Relaxed structures: WC

Shear strain was applied to WC between [0001] and [11-20]. The strain is the decrease of the right angle between them, in hundredths of a radian. Only the atoms relaxed in the strained cells.

WC (P-6m2), relaxed in vdW-DF3-opt2 (Quantum ESPRESSO):
{"group": "P-6m2", "cell": {"a": 2.912, "c": 2.842}, "sites": [["C", "1b", 0, 0, 0.5], ["W", "1e", "2/3", "1/3", 0]]}

WC (P-6m2), relaxed in TM (VASP):
{"group": "P-6m2", "cell": {"a": 2.905, "c": 2.84}, "sites": [["C", "1b", 0, 0, 0.5], ["W", "1e", "2/3", "1/3", 0]]}

WC (P-6m2), +2.25% shear strain between [0001] and [11-20], relaxed in r2SCAN (our DFT code):
{"group": "C2", "cell": {"a": 2.912, "b": 5.044, "c": 2.836, "beta": 91.29}, "sites": [["C", "2b", 0, 0.3332, 0.5], ["W", "2a", 0, 0.0001, 0]]}

WC (P-6m2), +2.25% shear strain between [0001] and [11-20], relaxed in PBEsol (our DFT code):
{"group": "C2", "cell": {"a": 2.899, "b": 5.02, "c": 2.828, "beta": 91.29}, "sites": [["C", "2b", 0, 0.3332, 0.5], ["W", "2a", 0, 0.0001, 0]]}

WC (P-6m2), +2.25% shear strain between [0001] and [11-20], relaxed in vdW-DF3-opt2 (Quantum ESPRESSO):
{"group": "C2", "cell": {"a": 2.913, "b": 5.044, "c": 2.842, "beta": 91.29}, "sites": [["C", "2b", 0, 0.3332, 0.5], ["W", "2a", 0, 0.0001, 0]]}

WC (P-6m2), +2.25% shear strain between [0001] and [11-20], relaxed in TM (VASP):
{"group": "C2", "cell": {"a": 2.906, "b": 5.032, "c": 2.84, "beta": 91.29}, "sites": [["C", "2b", 0, 0.3332, 0.5], ["W", "2a", 0, 0.0001, 0]]}

WC (P-6m2), +2.25% shear strain between [0001] and [11-20], relaxed in SCAN (GPAW):
{"group": "C2", "cell": {"a": 2.9, "b": 5.023, "c": 2.826, "beta": 91.29}, "sites": [["C", "2b", 0, 0.3332, 0.5], ["W", "2a", 0, 0.0001, 0]]}

WC (P-6m2), +2.25% shear strain between [0001] and [11-20], relaxed in HSE06 (our DFT code):
{"group": "C2", "cell": {"a": 2.899, "b": 5.021, "c": 2.826, "beta": 91.29}, "sites": [["C", "2b", 0, 0.3332, 0.5], ["W", "2a", 0, 0.0001, 0]]}

WC (P-6m2), +4.5% shear strain between [0001] and [11-20], relaxed in r2SCAN (our DFT code):
{"group": "C2", "cell": {"a": 2.913, "b": 5.044, "c": 2.837, "beta": 92.58}, "sites": [["C", "2b", 0, 0.333, 0.5], ["W", "2a", 0, 0.0004, 0]]}

WC (P-6m2), +4.5% shear strain between [0001] and [11-20], relaxed in PBEsol (our DFT code):
{"group": "C2", "cell": {"a": 2.899, "b": 5.02, "c": 2.828, "beta": 92.58}, "sites": [["C", "2b", 0, 0.3329, 0.5], ["W", "2a", 0, 0.0004, 0]]}

WC (P-6m2), +4.5% shear strain between [0001] and [11-20], relaxed in vdW-DF3-opt2 (Quantum ESPRESSO):
{"group": "C2", "cell": {"a": 2.913, "b": 5.044, "c": 2.843, "beta": 92.58}, "sites": [["C", "2b", 0, 0.3329, 0.5], ["W", "2a", 0, 0.0004, 0]]}

WC (P-6m2), +4.5% shear strain between [0001] and [11-20], relaxed in TM (VASP):
{"group": "C2", "cell": {"a": 2.906, "b": 5.032, "c": 2.84, "beta": 92.58}, "sites": [["C", "2b", 0, 0.333, 0.5], ["W", "2a", 0, 0.0004, 0]]}

WC (P-6m2), +4.5% shear strain between [0001] and [11-20], relaxed in SCAN (GPAW):
{"group": "C2", "cell": {"a": 2.901, "b": 5.023, "c": 2.827, "beta": 92.58}, "sites": [["C", "2b", 0, 0.3329, 0.5], ["W", "2a", 0, 0.0004, 0]]}

WC (P-6m2), +4.5% shear strain between [0001] and [11-20], relaxed in HSE06 (our DFT code):
{"group": "C2", "cell": {"a": 2.9, "b": 5.021, "c": 2.827, "beta": 92.58}, "sites": [["C", "2b", 0, 0.333, 0.5], ["W", "2a", 0, 0.0004, 0]]}

WC (P-6m2), +6.75% shear strain between [0001] and [11-20], relaxed in r2SCAN (our DFT code):
{"group": "C2", "cell": {"a": 2.914, "b": 5.044, "c": 2.837, "beta": 93.87}, "sites": [["C", "2b", 0, 0.3325, 0.5], ["W", "2a", 0, 0.0008, 0]]}

WC (P-6m2), +6.75% shear strain between [0001] and [11-20], relaxed in PBEsol (our DFT code):
{"group": "C2", "cell": {"a": 2.9, "b": 5.02, "c": 2.829, "beta": 93.87}, "sites": [["C", "2b", 0, 0.3325, 0.5], ["W", "2a", 0, 0.0009, 0]]}

WC (P-6m2), +6.75% shear strain between [0001] and [11-20], relaxed in vdW-DF3-opt2 (Quantum ESPRESSO):
{"group": "C2", "cell": {"a": 2.914, "b": 5.044, "c": 2.844, "beta": 93.87}, "sites": [["C", "2b", 0, 0.3325, 0.5], ["W", "2a", 0, 0.0009, 0]]}

WC (P-6m2), +6.75% shear strain between [0001] and [11-20], relaxed in TM (VASP):
{"group": "C2", "cell": {"a": 2.907, "b": 5.032, "c": 2.841, "beta": 93.87}, "sites": [["C", "2b", 0, 0.3325, 0.5], ["W", "2a", 0, 0.0008, 0]]}

WC (P-6m2), +6.75% shear strain between [0001] and [11-20], relaxed in SCAN (GPAW):
{"group": "C2", "cell": {"a": 2.902, "b": 5.023, "c": 2.828, "beta": 93.87}, "sites": [["C", "2b", 0, 0.3324, 0.5], ["W", "2a", 0, 0.0009, 0]]}

WC (P-6m2), +6.75% shear strain between [0001] and [11-20], relaxed in HSE06 (our DFT code):
{"group": "C2", "cell": {"a": 2.901, "b": 5.021, "c": 2.828, "beta": 93.87}, "sites": [["C", "2b", 0, 0.3325, 0.5], ["W", "2a", 0, 0.0008, 0]]}
